Crystal record: Ni2Pd3In5 (C2/m)

Ni2Pd3In5 was derived from PdIn (Pm-3m) by relaxing it anew from a structure of space group C2/m, then replacing 40% of the Pd by Ni in an ordered pattern.

How was it computed?
We optimised the atoms and lattice with plane-wave r2SCAN, keeping the symmetry. For comparison we relaxed it with the hybrid HSE06 and PBEsol.

Computing times, on virtual CPUs of a shared AMD EPYC server
Method | k-points | One run
r2SCAN | 8×8×5 | 3.1 min on 1 CPU
PBEsol | 8×8×5 | 2.1 min on 1 CPU
r2SCAN+rVV10 | 8×8×5 | 62 s on 2 CPUs
HSE06 | 8×8×5 | 2.5 min on 12 CPUs
HSE03 | 8×8×5 | 74 s on 12 CPUs
PBEsol+DMFT (w2dynamics) | 8×8×8 | not given
One run is the wall time to compute the 10-atom cell from scratch, at fixed geometry with those k-points, plus any analysis of its bands, orbitals and charges, which differs between methods. DMFT's k-points and times are for primitive cells, which can have fewer atoms, and one run covers its bands and all the iterations of its loop.

The properties listed below are for a state with no moment on Ni. HSE06 tends to make a metal's bands too wide and its moments too large, so a GGA is often nearer to measurement. The density of states is a broadened average over interpolated bands, and can be 20% or more from the value at the Fermi level itself.

Where are the atoms?
data_Ni2Pd3In5
_symmetry_space_group_name_H-M 'C2/m'
_symmetry_Int_Tables_number 12
_cell_length_a 12.87
_cell_length_b 4.374
_cell_length_c 7.477
_cell_angle_alpha 90
_cell_angle_beta 123.29
_cell_angle_gamma 90
loop_
_atom_site_label
_atom_site_fract_x
_atom_site_fract_y
_atom_site_fract_z
Pd1 0 0 0
Pd2 0.1121 0 0.4526
Ni1 0.2579 0 0.2718
In1 0 0.5 0.5
In2 0.8437 0 0.1423
In3 0.6323 0 0.2458

What is known of its stability?
At 0 K, PBEsol finds no imaginary vibration at the zone centre. Its r2SCAN energy of mixing from PdIn and NiIn in the C2/m structure is +14 meV/atom.

What does the calculation predict?
Property | r2SCAN | HSE06 | PBEsol
Formation energy (eV/atom) | −0.398 | −0.487 | −0.377
Volume per atom (Å³) | 17.59 | 17.63 | 17.27
Bulk modulus (GPa) | n/a | n/a | 126
Density of states within 0.4 eV of E_F (states/eV per atom) | 0.42 | 0.34 | 0.44
Shear modulus (GPa) | n/a | n/a | 48
Debye temperature from elasticity (K) | n/a | n/a | 287

It has no band gap in r2SCAN, and the states at the Fermi level are mainly In p and Ni d. It has none in HSE06 or HSE03 either. Dynamical mean-field theory (PBEsol+DMFT in w2dynamics; U = 8.5 eV and J = 0.93 eV on Ni d) describes the paramagnet at 600 K. Such results depend on U and J. The paramagnet is a Fermi liquid. It has a mass enhancement of 1.2 and no large unscreened d moment.